Computed properties of Pt4SeS3 (I-42m)

Pt4SeS3 was modelled from PtS (P42/mmc) by replacing 25% of the S by Se in an ordered pattern.

Structure relaxed by r2SCAN in our DFT code. Relaxed separately: the hybrid HSE06 (our DFT code) and PBEsol (our DFT code).

Computing times, on virtual CPUs of a shared AMD EPYC server
Method | k-points | One run
r2SCAN (our DFT code) | 8×8×8 | 1.9 min on 1 CPU
PBEsol (our DFT code) | 8×8×8 | 55 s on 1 CPU
r2SCAN+rVV10 (VASP) | 8×8×8 | not given
HISS (our DFT code) | 3×3×3 | 62 s on 1 CPU
HSE06 (our DFT code) | 3×3×3 | 60 s on 1 CPU
One run is the wall time to compute the 8-atom cell from scratch, at fixed geometry with those k-points, plus any analysis of its bands, orbitals and charges, which differs between methods. Semilocal runs correct the energies, forces and stresses of HISS (our DFT code) and HSE06 (our DFT code) for a coarse k-mesh, and a single run's time leaves them out.

Spin-orbit coupling is left out of the properties listed below, though the crystal holds Pt. The formation energy's elemental references include the S8 molecule. The HSE06 k-mesh is coarse, which can put its gap about 0.05 eV off.

Property | r2SCAN | HSE06 | PBEsol
Band gap (eV) | 0.65 | 1.67 | 0.38
Formation energy (eV/atom) | −0.502 | −0.599 | −0.403
Volume per atom (Å³) | 19.39 | 19.36 | 19.03
Bulk modulus (GPa) | n/a | n/a | 140
Harmonic-mean electron mass (m_e) | 0.965 | n/a | 0.976
Shear modulus (GPa) | n/a | n/a | 30

In r2SCAN the gap is direct in this ordered cell; the valence edge is mainly Pt d; the conduction edge is mainly Pt d and S s. The hybrid HISS in our DFT code disagrees on the harmonic-mean electron mass, giving 0.316 m_e. The tight-binding model GFN1-xTB has no result, as it relaxes the crystal to another structure.

At 0 K, r2SCAN finds no imaginary vibration at the zone centre. Its r2SCAN energy of mixing from PtS and PtSe in the P42/mmc structure is +16 meV/atom.

The crystal is tetragonal (I-42m). Its primitive cell in extended XYZ format, in Å:
8
Lattice="-3.5377 3.5377 0 -3.5377 -3.5377 0 3.5377 0 6.1978" pbc="T T T"
Se 0 0 1.549
S -3.538 0 1.549
S 0 0 4.621
S -3.538 0 4.675
Pt 0 -1.734 6.167
Pt 0 1.734 6.167
Pt -5.272 0 3.13
Pt -1.803 0 3.13